Tetragonal CdHgSeTe from first principles

The starting structure is that of CdSe (Fm-3m), with 1/2 of the Cd replaced by Hg and 1/2 of the Se replaced by Te in one ordered arrangement.

r2SCAN: meta-GGA DFT (VASP), gave the structure
PBEsol: plane-wave DFT (VASP), relaxed for itself
PET-MAD-S 1.6: machine-learned potential, relaxed for itself

Computing times, on virtual CPUs of a shared AMD EPYC server
Method | k-points | One run
r2SCAN (VASP) | 10×10×3 | not given
r2SCAN (GPAW) | 10×10×3 | 3.9 min on 8 CPUs
PBEsol (VASP) | 10×10×3 | not given
LAK (VASP) | 10×10×3 | not given
HLE17 (VASP) | 10×10×3 | not given
HSE06 (VASP) | 5×5×2 | not given
HSE12s (VASP) | 5×5×2 | not given
PET-MAD-S 1.6 | n/a | under 1 s on 1 CPU
One run is the wall time to compute the 8-atom cell from scratch, at fixed geometry with those k-points, plus any analysis of its bands, orbitals and charges, which differs between methods.

A machine-learned potential finds that this structure, once disturbed, distorts and gains at least 143 meV per atom. The density of states is a broadened average over interpolated bands, and can be 20% or more from the value at the Fermi level itself.

Method | Formation energy (eV/atom) | Volume per atom (Å³) | Bulk modulus (GPa) | Density of states at E_F (states/eV per atom)
r2SCAN | −0.313 | 26.33 | n/a | 0.42
PBEsol | −0.233 | 25.18 | n/a | 0.46
PET-MAD-S 1.6 | −0.336 | 26.14 | 51 | n/a

It has no band gap in r2SCAN, and the states at the Fermi level are mainly Se p and Te p.

At 0 K, PET-MAD-S 1.6 finds it unstable, with imaginary vibration in a supercell of 32 atoms (down to 66i cm⁻¹).

The crystal is tetragonal (P4/nmm). Its primitive cell in JSON:
{"lattice_angstrom": [[4.1258, 0.0, 0.0], [0.0, 4.1258, 0.0], [0.0, 0.0, 12.3734]], "species": ["Se", "Se", "Cd", "Cd", "Te", "Te", "Hg", "Hg"], "fractional": [[0.5, 0.0, 0.8883], [0.0, 0.5, 0.1117], [0.0, 0.5, 0.8895], [0.5, 0.0, 0.1105], [0.5, 0.0, 0.3585], [0.0, 0.5, 0.6415], [0.5, 0.0, 0.6423], [0.0, 0.5, 0.3577]]}